Sn3H12GaN (R3m)

This crystal was derived from C3H12GaN (R3m) by replacing C by Sn.

Method
We optimised the atoms and lattice with plane-wave HSE06+D3 in VASP, keeping the symmetry. For comparison we relaxed it with r2SCAN+D3(BJ) (our DFT code).

Computing times, on virtual CPUs of a shared AMD EPYC server
Method | k-points | One run
HSE06+D3 (VASP) | 2×2×2 | not given
r2SCAN+D3(BJ) (our DFT code) | 4×4×4 | 37 s on 1 CPU
r2SCAN (GPAW) | 4×4×4 | not given
DD-r2SCANH (VASP) | 2×2×2 | not given
HSE06+BSE (VASP) | 5×5×5 | not given
One run is the wall time to compute the 17-atom cell from scratch, at fixed geometry with those k-points, plus any analysis of its bands, orbitals and charges, which differs between methods. One run of DD-r2SCANH (VASP) leaves out the run for its permittivity. Semilocal runs correct the energies, forces and stresses of HSE06+D3 (VASP) for a coarse k-mesh, and a single run's time leaves them out. The time of a method with +BSE in its name includes its semilocal bands and screening, but not the run whose gap it borrows.

A machine-learned potential finds that this structure, once disturbed, distorts and gains at least 11 meV per atom. HSE06+D3 (VASP): In tests on layered crystals, this functional mostly had a layer's own lattice within 1%, but put the layers 2 to 3% too far apart. The HSE06+D3 k-mesh is coarse, which can put its gap about 0.1 eV off.

Properties
Band gap (eV): HSE06+D3 gives 4.71, r2SCAN+D3(BJ) gives 3.93
Formation energy (eV/atom): r2SCAN+D3(BJ) gives 0.221
Volume per atom (Å³): HSE06+D3 gives 15.30, r2SCAN+D3(BJ) gives 14.62
Harmonic-mean electron mass (m_e): r2SCAN+D3(BJ) gives 0.521

In HSE06+D3 the gap is indirect; the valence edge is mainly H s and Ga p. The hybrid DD-r2SCANH in the program VASP disagrees on the band gap, giving 6.36 eV. Excitons were added by the Bethe-Salpeter equation (HSE06+BSE, in VASP), on PBEsol bands moved rigidly to the gap of HSE06+D3. In tests, such excitons' binding energies lay up to 35% above those of published calculations. The ions are held still. In a polar crystal their screening weakens the real binding, at times severalfold if it is well under 1 eV. The equation's k-mesh and limited bands can put its refractive index 5% off, or 10% near the absorption edge. HSE06's gap is often 1 to 3 eV too narrow in a wide-gap crystal, and about 1 eV in a thin film, which puts the excitons too low by as much, and an index up to 15% too high. In HSE06+BSE, the lowest direct exciton's binding energy is 1.15 eV, the lowest bright exciton's energy is 3.81 eV and the mean refractive index at 589 nm is 1.94. The binding energy counts from the smallest direct gap, and that exciton is bright.

Stability
At 0 K, HSE06+D3 finds it unstable, with imaginary vibration at the zone centre (down to 78i cm⁻¹). In r2SCAN+D3(BJ) it is unstable against its elements.

Structure
The crystal is trigonal (R3m). Its primitive cell in POSCAR format:
Sn3H12GaN
1.0
5.6385 3.2554 2.3613
-5.6385 3.2554 2.3613
0 -6.5107 2.3613
H Sn N Ga
12 3 1 1
Direct
0.5833 0.5833 0.876
0.5833 0.876 0.5833
0.876 0.5833 0.5833
0.4354 0.4354 0.1985
0.4354 0.1985 0.4354
0.1985 0.4354 0.4354
0.0013 0.2832 0.7481
0.2832 0.7481 0.0013
0.7481 0.0013 0.2832
0.2832 0.0013 0.7481
0.7481 0.2832 0.0013
0.0013 0.7481 0.2832
0.8186 0.8186 0.1256
0.8186 0.1256 0.8186
0.1256 0.8186 0.8186
0.0139 0.0139 0.0139
0.3068 0.3068 0.3068